Relaxed structures: Mn2AlB2

Biaxial strain was applied to Mn2AlB2 in the (001) plane. Positive strain is tensile. The atoms and the rest of the lattice relaxed, so that the only stress is the imposed one.

Mn2AlB2 (Cmmm), spin-polarized, relaxed in BEEF-vdW (VASP):
{"group": "Cmmm", "cell": {"a": 2.896, "b": 11.047, "c": 2.832}, "sites": [["Al", "2c", 0, 0.5, 0.5], ["B", "4j", 0, 0.2941, 0.5], ["Mn", "4i", 0, 0.1445, 0]]}

Mn2AlB2 (Cmmm), spin-polarized, relaxed in HSEsol (our DFT code):
{"group": "Cmmm", "cell": {"a": 2.851, "b": 10.908, "c": 2.778}, "sites": [["Al", "2c", 0, 0.5, 0.5], ["B", "4j", 0, 0.2956, 0.5], ["Mn", "4i", 0, 0.1465, 0]]}

Mn2AlB2 (Cmmm), +1% biaxial strain in the (001) plane, spin-polarized, relaxed in r2SCAN (our DFT code):
{"group": "Cmmm", "cell": {"a": 2.897, "b": 11.151, "c": 2.802}, "sites": [["Al", "2c", 0, 0.5, 0.5], ["B", "4j", 0, 0.2944, 0.5], ["Mn", "4i", 0, 0.1471, 0]]}

Mn2AlB2 (Cmmm), +1% biaxial strain in the (001) plane, spin-polarized, relaxed in PBEsol (our DFT code):
{"group": "Cmmm", "cell": {"a": 2.899, "b": 11.107, "c": 2.786}, "sites": [["Al", "2c", 0, 0.5, 0.5], ["B", "4j", 0, 0.294, 0.5], ["Mn", "4i", 0, 0.146, 0]]}

Mn2AlB2 (Cmmm), +1% biaxial strain in the (001) plane, spin-polarized, relaxed in BEEF-vdW (VASP):
{"group": "Cmmm", "cell": {"a": 2.925, "b": 11.158, "c": 2.821}, "sites": [["Al", "2c", 0, 0.5, 0.5], ["B", "4j", 0, 0.2937, 0.5], ["Mn", "4i", 0, 0.1454, 0]]}

Mn2AlB2 (Cmmm), +1% biaxial strain in the (001) plane, spin-polarized, relaxed in HSEsol (our DFT code):
{"group": "Cmmm", "cell": {"a": 2.877, "b": 11.026, "c": 2.769}, "sites": [["Al", "2c", 0, 0.5, 0.5], ["B", "4j", 0, 0.2953, 0.5], ["Mn", "4i", 0, 0.1472, 0]]}

Mn2AlB2 (Cmmm), +2% biaxial strain in the (001) plane, spin-polarized, relaxed in r2SCAN (our DFT code):
{"group": "Cmmm", "cell": {"a": 2.926, "b": 11.262, "c": 2.792}, "sites": [["Al", "2c", 0, 0.5, 0.5], ["B", "4j", 0, 0.294, 0.5], ["Mn", "4i", 0, 0.1479, 0]]}

Mn2AlB2 (Cmmm), +2% biaxial strain in the (001) plane, spin-polarized, relaxed in PBEsol (our DFT code):
{"group": "Cmmm", "cell": {"a": 2.927, "b": 11.217, "c": 2.776}, "sites": [["Al", "2c", 0, 0.5, 0.5], ["B", "4j", 0, 0.2937, 0.5], ["Mn", "4i", 0, 0.147, 0]]}

Mn2AlB2 (Cmmm), +2% biaxial strain in the (001) plane, spin-polarized, relaxed in BEEF-vdW (VASP):
{"group": "Cmmm", "cell": {"a": 2.954, "b": 11.269, "c": 2.81}, "sites": [["Al", "2c", 0, 0.5, 0.5], ["B", "4j", 0, 0.2934, 0.5], ["Mn", "4i", 0, 0.1462, 0]]}

Mn2AlB2 (Cmmm), +2% biaxial strain in the (001) plane, spin-polarized, relaxed in HSEsol (our DFT code):
{"group": "Cmmm", "cell": {"a": 2.905, "b": 11.135, "c": 2.761}, "sites": [["Al", "2c", 0, 0.5, 0.5], ["B", "4j", 0, 0.295, 0.5], ["Mn", "4i", 0, 0.148, 0]]}

Mn2AlB2 (Cmmm), +3% biaxial strain in the (001) plane, spin-polarized, relaxed in r2SCAN (our DFT code):
{"group": "Cmmm", "cell": {"a": 2.954, "b": 11.372, "c": 2.775}, "sites": [["Al", "2c", 0, 0.5, 0.5], ["B", "4j", 0, 0.294, 0.5], ["Mn", "4i", 0, 0.1494, 0]]}

Mn2AlB2 (Cmmm), +3% biaxial strain in the (001) plane, spin-polarized, relaxed in PBEsol (our DFT code):
{"group": "Cmmm", "cell": {"a": 2.956, "b": 11.327, "c": 2.763}, "sites": [["Al", "2c", 0, 0.5, 0.5], ["B", "4j", 0, 0.2934, 0.5], ["Mn", "4i", 0, 0.1479, 0]]}

Mn2AlB2 (Cmmm), +3% biaxial strain in the (001) plane, spin-polarized, relaxed in BEEF-vdW (VASP):
{"group": "Cmmm", "cell": {"a": 2.983, "b": 11.379, "c": 2.799}, "sites": [["Al", "2c", 0, 0.5, 0.5], ["B", "4j", 0, 0.2931, 0.5], ["Mn", "4i", 0, 0.1471, 0]]}

Mn2AlB2 (Cmmm), +3% biaxial strain in the (001) plane, spin-polarized, relaxed in HSEsol (our DFT code):
{"group": "Cmmm", "cell": {"a": 2.934, "b": 11.244, "c": 2.744}, "sites": [["Al", "2c", 0, 0.5, 0.5], ["B", "4j", 0, 0.2952, 0.5], ["Mn", "4i", 0, 0.1499, 0]]}

Mn2AlB2 (Cmmm), +3% biaxial strain in the (001) plane, spin-polarized, relaxed in HSE06 (our DFT code) (doubtful):
{"group": "Cmmm", "cell": {"a": 2.952, "b": 11.297, "c": 3.15}, "sites": [["Al", "2c", 0, 0.5, 0.5], ["B", "4j", 0, 0.2898, 0.5], ["Mn", "4i", 0, 0.1449, 0]]}

Mn2AlB2 (Cmmm), +3% biaxial strain in the (001) plane, other dimensions held, spin-polarized, relaxed in r2SCAN (our DFT code):
{"group": "Cmmm", "cell": {"a": 2.954, "b": 11.372, "c": 2.813}, "sites": [["Al", "2c", 0, 0.5, 0.5], ["B", "4j", 0, 0.2932, 0.5], ["Mn", "4i", 0, 0.1481, 0]]}

Mn2AlB2 (Cmmm), +3% biaxial strain in the (001) plane, other dimensions held, spin-polarized, relaxed in PBEsol (our DFT code):
{"group": "Cmmm", "cell": {"a": 2.956, "b": 11.327, "c": 2.798}, "sites": [["Al", "2c", 0, 0.5, 0.5], ["B", "4j", 0, 0.2933, 0.5], ["Mn", "4i", 0, 0.1484, 0]]}

Mn2AlB2 (Cmmm), +3% biaxial strain in the (001) plane, other dimensions held, spin-polarized, relaxed in BEEF-vdW (VASP):
{"group": "Cmmm", "cell": {"a": 2.983, "b": 11.379, "c": 2.832}, "sites": [["Al", "2c", 0, 0.5, 0.5], ["B", "4j", 0, 0.293, 0.5], ["Mn", "4i", 0, 0.1475, 0]]}
